Relaxed structures: WMoS4

Biaxial strain was applied to WMoS4 in the (0001) plane. Positive strain is tensile. The atoms and the rest of the lattice relaxed, so that the only stress is the imposed one.

WMoS4 (R3m), +0.75% biaxial strain in the (0001) plane, relaxed in PBE+D3(BJ) (VASP):
{"group": "R3m", "cell": {"a": 3.178, "c": 35.934}, "sites": [["Mo", "3a", 0, 0, 0.4998], ["S", "3a", 0, 0, 0.1233], ["S", "3a", 0, 0, 0.2098], ["S", "3a", 0, 0, 0.623], ["S", "3a", 0, 0, 0.7102], ["W", "3a", 0, 0, 0.9999]]}

WMoS4 (R3m), +1.5% biaxial strain in the (0001) plane, relaxed in PBE+D3(BJ) (VASP):
{"group": "R3m", "cell": {"a": 3.202, "c": 35.799}, "sites": [["Mo", "3a", 0, 0, 0.5002], ["S", "3a", 0, 0, 0.2899], ["S", "3a", 0, 0, 0.3769], ["S", "3a", 0, 0, 0.7903], ["S", "3a", 0, 0, 0.8767], ["W", "3a", 0, 0, 0.0001]]}

WMoS4 (R3m), +2.25% biaxial strain in the (0001) plane, relaxed in PBE+D3(BJ) (VASP):
{"group": "R3m", "cell": {"a": 3.225, "c": 35.666}, "sites": [["Mo", "3a", 0, 0, 0.4998], ["S", "3a", 0, 0, 0.1234], ["S", "3a", 0, 0, 0.2097], ["S", "3a", 0, 0, 0.6232], ["S", "3a", 0, 0, 0.71], ["W", "3a", 0, 0, 0.9999]]}

WMoS4 (R3m), +2.25% biaxial strain in the (0001) plane, other dimensions held, relaxed in PBE+D3(BJ) (VASP):
{"group": "R3m", "cell": {"a": 3.225, "c": 36.072}, "sites": [["Mo", "3a", 0, 0, 0.4998], ["S", "3a", 0, 0, 0.1238], ["S", "3a", 0, 0, 0.2092], ["S", "3a", 0, 0, 0.6236], ["S", "3a", 0, 0, 0.7096], ["W", "3a", 0, 0, 0.9999]]}
